Relaxed structures: ThSb

The outermost plane of Th on both faces of a (110) film of ThSb was replaced by La, Ce or Gd. The film has 8 atoms in its cell. They relaxed, at the in-plane lattice that an earlier step gave it.

A (110) film of ThSb, about 11 Å thick, relaxed in PBEsol:
8
Lattice="3.8087 0 0 0 5.3864 0 0 0 21.0852" pbc="T T F"
Sb 1.904 0 6.39
Th 0 2.693 6.675
Th 0 0 9.198
Sb 1.904 2.693 9.203
Sb 1.904 0 11.882
Th 0 2.693 11.887
Th 0 0 14.41
Sb 1.904 2.693 14.695

A (110) film of ThSb, about 11 Å thick, relaxed in r2SCAN:
8
Lattice="3.8087 0 0 0 5.3864 0 0 0 21.0852" pbc="T T F"
Sb 1.904 0 6.275
Th 0 2.693 6.586
Th 0 0 9.17
Sb 1.904 2.693 9.159
Sb 1.904 0 11.926
Th 0 2.693 11.915
Th 0 0 14.499
Sb 1.904 2.693 14.81

A (110) film of ThSb, about 11 Å thick, with La for the outermost Th, relaxed in PBEsol:
8
Lattice="3.8087 0 0 0 5.3864 0 0 0 21.3317" pbc="T T F"
Sb 1.904 0 6.448
La 0 2.693 6.688
Th 0 0 9.325
Sb 1.904 2.693 9.344
Sb 1.904 0 11.987
Th 0 2.693 12.006
La 0 0 14.644
Sb 1.904 2.693 14.884

A (110) film of ThSb, about 11 Å thick, with La for the outermost Th, relaxed in r2SCAN:
8
Lattice="3.8087 0 0 0 5.3864 0 0 0 21.3317" pbc="T T F"
Sb 1.904 0 6.325
La 0 2.693 6.582
Th 0 0 9.285
Sb 1.904 2.693 9.316
Sb 1.904 0 12.016
Th 0 2.693 12.047
La 0 0 14.75
Sb 1.904 2.693 15.007

A (110) film of ThSb, about 11 Å thick, with Ce for the outermost Th, spin-polarized, relaxed in PBEsol:
8
Lattice="3.8087 0 0 0 5.3864 0 0 0 21.3317" pbc="T T F"
Sb 1.904 0 6.514
Ce 0 2.693 6.785
Th 0 0 9.337
Sb 1.904 2.693 9.33
Sb 1.904 0 12.002
Th 0 2.693 11.995
Ce 0 0 14.547
Sb 1.904 2.693 14.818

A (110) film of ThSb, about 11 Å thick, with Ce for the outermost Th, spin-polarized, relaxed in r2SCAN (doubtful):
8
Lattice="3.8087 0 0 0 5.3864 0 0 0 21.3317" pbc="T T F"
Sb 1.904 0 6.358
Ce 0 2.693 6.601
Th 0 0 9.269
Sb 1.904 2.693 9.292
Sb 1.904 0 12.039
Th 0 2.693 12.063
Ce 0 0 14.731
Sb 1.904 2.693 14.974

A (110) film of ThSb, about 11 Å thick, with Gd for the outermost Th, spin-polarized, relaxed in PBEsol:
8
Lattice="3.8087 0 0 0 5.3864 0 0 0 21.3317" pbc="T T F"
Sb 1.904 0 6.503
Gd 0 2.693 6.768
Th 0 0 9.33
Sb 1.904 2.693 9.307
Sb 1.904 0 12.025
Th 0 2.693 12.001
Gd 0 0 14.564
Sb 1.904 2.693 14.829

A (110) film of ThSb, about 11 Å thick, with Gd for the outermost Th, spin-polarized, relaxed in r2SCAN:
8
Lattice="3.8087 0 0 0 5.3864 0 0 0 21.3317" pbc="T T F"
Sb 1.904 0 6.401
Gd 0 2.693 6.661
Th 0 0 9.238
Sb 1.904 2.693 9.28
Sb 1.904 0 12.052
Th 0 2.693 12.094
Gd 0 0 14.671
Sb 1.904 2.693 14.93
